Tetragonal Hg4Cu3 from first principles

Hg4Cu3 was built from Au4Cu3 (I4/mmm) by replacing Au by Hg.

PBEsol: plane-wave DFT, gave the structure
HISS: hybrid DFT, relaxed for itself
PET-MAD-S 1.6: machine-learned potential, relaxed for itself
r2SCAN: meta-GGA DFT, relaxed for itself

Computing times, on virtual CPUs of a shared AMD EPYC server
Method | k-points | One run
PBEsol | 13×13×13 | 91 s on 1 CPU
r2SCAN | 13×13×13 | 83 s on 1 CPU
HISS | 11×11×11 | 61 s on 16 CPUs
PET-MAD-S 1.6 | n/a | under 1 s on 1 CPU
One run is the wall time to compute the 7-atom cell from scratch, at fixed geometry with those k-points, plus any analysis of its bands, orbitals and charges, which differs between methods.

A machine-learned potential finds that this structure, once disturbed, distorts and gains at least 28 meV per atom. HISS tends to make a metal's bands too wide and its moments too large, so a GGA is often nearer to measurement. HISS is a doubly range-separated hybrid on PBE, with exact exchange only at middle range. The density of states is a broadened average over interpolated bands, and can be 20% or more from the value at the Fermi level itself.

The crystal is tetragonal (I4/mmm). Its primitive cell in POSCAR format:
Hg4Cu3
1.0
0 -3.0503 0
-3.0503 0 0
1.5252 -1.5252 -12.6672
Cu Hg
3 4
Direct
0 0 0
0.2742 0.7258 0.4515
0.7258 0.2742 0.5485
0.1593 0.8407 0.6813
0.8407 0.1593 0.3187
0.4324 0.5676 0.1353
0.5676 0.4324 0.8647

Property | Method and value
Formation energy (eV/atom) | PBEsol gives 0.115, PET-MAD-S 1.6 gives 0.173, r2SCAN gives 0.178
Volume per atom (Å³) | PBEsol gives 16.84, HISS gives 17.42, PET-MAD-S 1.6 gives 17.65, r2SCAN gives 17.51
Bulk modulus (GPa) | PBEsol gives 91
Density of states at E_F (states/eV per atom) | PBEsol gives 0.28, HISS gives 0.20, r2SCAN gives 0.29
Shear modulus (GPa) | PBEsol gives 9
Debye temperature from elasticity (K) | PBEsol gives 103
Highest phonon at Γ (cm⁻¹) | PBEsol gives 191, PET-MAD-S 1.6 gives 184, r2SCAN gives 181

It has no band gap in PBEsol. It has none in HISS either. The hybrid HSE06 in a DFT program has no result, as it relaxes the crystal to another structure.

At 0 K, PBEsol finds a vibration that is very soft or unstable. In PBEsol it is unstable against its elements.